Relaxed structures: ZnPtF6

In ZnPtF6, every Zn atom was replaced by Mg, Cu or Cd. Each began in the structure of ZnPtF6, and the atoms and the lattice relaxed within its symmetry.

ZnPtF6 (P-31c), relaxed in r2SCAN:
{"group": "P-31c", "cell": {"a": 4.908, "c": 9.3}, "sites": [["F", "12i", 0.0086, 0.3262, 0.1223], ["Pt", "2b", 0, 0, 0], ["Zn", "2c", "1/3", "2/3", 0.25]]}

ZnPtF6 (P-31c), relaxed in PBEsol:
{"group": "P-31c", "cell": {"a": 4.937, "c": 9.276}, "sites": [["F", "12i", 0.0101, 0.3257, 0.1221], ["Pt", "2b", 0, 0, 0], ["Zn", "2c", "1/3", "2/3", 0.25]]}

MgPtF6 (P-31c), relaxed in PBEsol:
{"group": "P-31c", "cell": {"a": 4.936, "c": 9.25}, "sites": [["F", "12i", 0.0173, 0.328, 0.1222], ["Mg", "2c", "1/3", "2/3", 0.25], ["Pt", "2b", 0, 0, 0]]}

CuPtF6 (P-31c), spin-polarized, relaxed in PBEsol:
{"group": "P-31c", "cell": {"a": 4.89, "c": 9.244}, "sites": [["Cu", "2c", "1/3", "2/3", 0.25], ["F", "12i", 0.0079, 0.3282, 0.1227], ["Pt", "2b", 0, 0, 0]]}

CdPtF6 (P-31c), held on the lattice of ZnPtF6, relaxed in r2SCAN:
{"group": "P-31c", "cell": {"a": 4.908, "c": 9.3}, "sites": [["Cd", "2c", "1/3", "2/3", 0.25], ["F", "12i", 0.0422, 0.3402, 0.6193], ["Pt", "2b", 0, 0, 0]]}

CdPtF6 (P-31c), held on the lattice of ZnPtF6, relaxed in PBEsol:
{"group": "P-31c", "cell": {"a": 4.937, "c": 9.276}, "sites": [["Cd", "2c", "1/3", "2/3", 0.25], ["F", "12i", 0.0402, 0.3382, 0.6193], ["Pt", "2b", 0, 0, 0]]}
